Relaxed structures: Sc3Y2N5

One point defect at a time was put into Sc3Y2N5: N vacancy (next to 1 Sc and 5 Y); N vacancy (next to 6 Sc); Sc vacancy (site 2 of 2). The perfect cell has 50 atoms. Its lattice was held, and the atoms relaxed.

A neutral N vacancy (next to 1 Sc and 5 Y) in Sc3Y2N5 (I4/mmm), 50-atom cell, spin-polarized, relaxed in PBE:
{"group": "I4", "cell": {"a": 7.441, "c": 23.31}, "sites": [["N", "2a", 0, 0, 0.1006], ["N", "2a", 0, 0, 0.2949], ["N", "2a", 0, 0, 0.5056], ["N", "2a", 0, 0, 0.6936], ["N", "8c", 0.0985, 0.6975, 0.4056], ["N", "8c", 0.0992, 0.6993, 0.194], ["N", "8c", 0.0993, 0.6996, 0.5999], ["N", "8c", 0.0995, 0.7042, 0.0053], ["N", "8c", 0.1, 0.7013, 0.7965], ["Sc", "2a", 0, 0, 0.0114], ["Sc", "2a", 0, 0, 0.1948], ["Sc", "2a", 0, 0, 0.5993], ["Sc", "8c", 0.1007, 0.698, 0.6935], ["Sc", "8c", 0.1008, 0.6976, 0.1003], ["Sc", "8c", 0.1041, 0.6998, 0.5058], ["Y", "2a", 0, 0, 0.4045], ["Y", "2a", 0, 0, 0.7906], ["Y", "8c", 0.1008, 0.6999, 0.2952], ["Y", "8c", 0.1033, 0.6937, 0.9038]]}

A neutral N vacancy (next to 6 Sc) in Sc3Y2N5 (I4/mmm), 50-atom cell, relaxed in PBE:
{"group": "I4/m", "cell": {"a": 7.441, "c": 23.31}, "sites": [["N", "4e", 0, 0, 0.0942], ["N", "4e", 0, 0, 0.3078], ["N", "8h", 0.0978, 0.6992, 0], ["N", "16i", 0.0998, 0.7034, 0.4063], ["N", "16i", 0.1002, 0.7001, 0.1945], ["Sc", "2a", 0, 0, 0], ["Sc", "4e", 0, 0, 0.4011], ["Sc", "8h", 0.1057, 0.6856, 0.5], ["Sc", "16i", 0.1054, 0.7002, 0.095], ["Y", "4e", 0, 0, 0.1947], ["Y", "16i", 0.1002, 0.699, 0.3039]]}

A neutral Sc vacancy (site 2 of 2) in Sc3Y2N5 (I4/mmm), 50-atom cell, spin-polarized, relaxed in PBE:
{"group": "I4", "cell": {"a": 7.441, "c": 23.31}, "sites": [["N", "2a", 0, 0, 0.1062], ["N", "2a", 0, 0, 0.2954], ["N", "2a", 0, 0, 0.5065], ["N", "2a", 0, 0, 0.6924], ["N", "2a", 0, 0, 0.8932], ["N", "8c", 0.0991, 0.6975, 0.1942], ["N", "8c", 0.1009, 0.6983, 0.7924], ["N", "8c", 0.1018, 0.7, 0.4043], ["N", "8c", 0.1085, 0.6717, 0.0065], ["N", "8c", 0.1097, 0.701, 0.6002], ["Sc", "2a", 0, 0, 0.1958], ["Sc", "2a", 0, 0, 0.6002], ["Sc", "8c", 0.0962, 0.7103, 0.0989], ["Sc", "8c", 0.0995, 0.6979, 0.694], ["Sc", "8c", 0.1033, 0.699, 0.5071], ["Y", "2a", 0, 0, 0.4051], ["Y", "2a", 0, 0, 0.795], ["Y", "8c", 0.0982, 0.7046, 0.9073], ["Y", "8c", 0.1005, 0.6988, 0.2964]]}
